Crystal record: MnPtSe2 (P-3m1)

MnPtSe2 was built from MnPtTe2 (P-3m1; itself made from MnTe by substitution) by replacing Te by Se.

PBE: plane-wave DFT (Quantum ESPRESSO), gave the structure
SevenNet-l3i5: machine-learned potential, relaxed for itself
LDA: plane-wave DFT (VASP), relaxed for itself

Computing times, on virtual CPUs of a shared server
Method | k-points | One run
PBE (Quantum ESPRESSO) | 10×10×4 | 2.7 min on 8 CPUs
LDA (VASP) | 10×10×4 | not given
SCAN (VASP) | 10×10×4 | not given
SevenNet-l3i5 | n/a | under 1 s on 1 CPU
One run is the wall time to compute the 8-atom cell from scratch, at fixed geometry with those k-points, plus any analysis of its bands, orbitals and charges, which differs between methods.

A machine-learned potential finds that this structure, once disturbed, distorts and gains at least 78 meV per atom. The density of states is a broadened average over interpolated bands, and can be 20% or more from the value at the Fermi level itself. The formation energy's elemental references include antiferromagnetic fcc Mn. Bulk MnPtSe2 was computed with one antiparallel order, which can lower its symmetry. At its relaxed geometry under PBE, the parallel order ends within 15 meV per magnetic atom, so the true order is left open.

data_MnPtSe2
_symmetry_space_group_name_H-M 'P-3m1'
_symmetry_Int_Tables_number 164
_cell_length_a 3.926
_cell_length_b 3.926
_cell_length_c 5.603
_cell_angle_alpha 90
_cell_angle_beta 90
_cell_angle_gamma 120
loop_
_atom_site_label
_atom_site_fract_x
_atom_site_fract_y
_atom_site_fract_z
Mn1 0 0 0
Se1 0.3333 0.6667 0.2448
Pt1 0 0 0.5

Method | Formation energy (eV/atom) | Volume per atom (Å³) | Density of states within 0.4 eV of E_F (states/eV per atom)
PBE | −0.193 | 18.70 | 0.65
SevenNet-l3i5 | −0.187 | 19.77 | n/a
LDA | −0.096 | 16.87 | 0.71

It has no band gap in PBE, and the states at the Fermi level are mainly Se p, Pt d and Mn d.

At 0 K, SevenNet-l3i5 finds it unstable, with imaginary vibration at the zone centre (down to 91i cm⁻¹).